Relaxed structures: LaAlGe

In LaAlGe, every La atom was replaced by Li or Ba. Each began in the structure of LaAlGe, and the atoms and the lattice relaxed within its symmetry.

LaAlGe (I41md), relaxed in PBE+D3(BJ) (VASP):
{"group": "I4_1md", "cell": {"a": 4.312, "c": 14.768}, "sites": [["Al", "4a", 0, 0, 0.8329], ["Ge", "4a", 0, 0, 0.6664], ["La", "4a", 0, 0, 0.2492]]}

LiAlGe (I41md), unstable to distortion according to a learned potential, relaxed in PBE+D3(BJ) (VASP):
{"group": "I4_1md", "cell": {"a": 4.016, "c": 14.936}, "sites": [["Al", "4a", 0, 0, 0.8345], ["Ge", "4a", 0, 0, 0.6718], ["Li", "4a", 0, 0, 0.2422]]}
